Relaxed structures: In5NP3As

The P and As atoms of In5NP3As were arranged in different patterns on the sites that they share. All patterns used one cell of 20 atoms with 8 of these sites, and the atoms and the lattice relaxed.

In5NP3As (P1), Cm order, relaxed in PBE (VASP):
20
Lattice="1.573 -4.1047 -5.56 1.5728 4.1045 -5.5599 9.1867 -2.0525 5.6003" pbc="T T T"
P 4.109 -0.001 -6.313
P 7.78 0 -5.285
In 5.468 -4.104 -4.1
As 1.307 -2.053 -4.137
In 5.468 0 -4.1
As 1.307 2.052 -4.137
In 9.52 0 -3.406
N 5.186 -2.052 -2.999
N 5.186 2.052 -2.999
In 3.135 -2.053 -2.178
In 3.135 2.052 -2.178
P 9.016 -2.052 -1.978
In 6.529 -2.052 -1.236
In 6.529 2.053 -1.236
P 2.537 -0.001 -0.753
In 10.792 -2.053 -0.137
P 6.207 0 0.275
In 7.947 0 2.154
P 7.443 -2.052 3.582
In 9.219 -2.053 5.423

In5NP3As (Cc), Cc order with 42% unlike pairs, relaxed in PBE (VASP):
{"group": "Cc", "cell": {"a": 7.1, "b": 20.671, "c": 7.1, "beta": 109.3}, "sites": [["As", "4a", 0.1721, 0.1558, 0.3765], ["In", "4a", 0.0197, 0.2521, 0.5289], ["In", "4a", 0.0537, 0.1645, 0.9841], ["In", "4a", 0.0549, 0.0459, 0.4943], ["In", "4a", 0.057, 0.4508, 0.4915], ["In", "4a", 0.065, 0.3369, 0.9943], ["N", "4a", 0.1724, 0.2506, 0.8762], ["P", "4a", 0.1722, 0.3444, 0.3763], ["P", "4a", 0.1754, 0.4448, 0.8727], ["P", "4a", 0.1762, 0.0571, 0.8732]]}
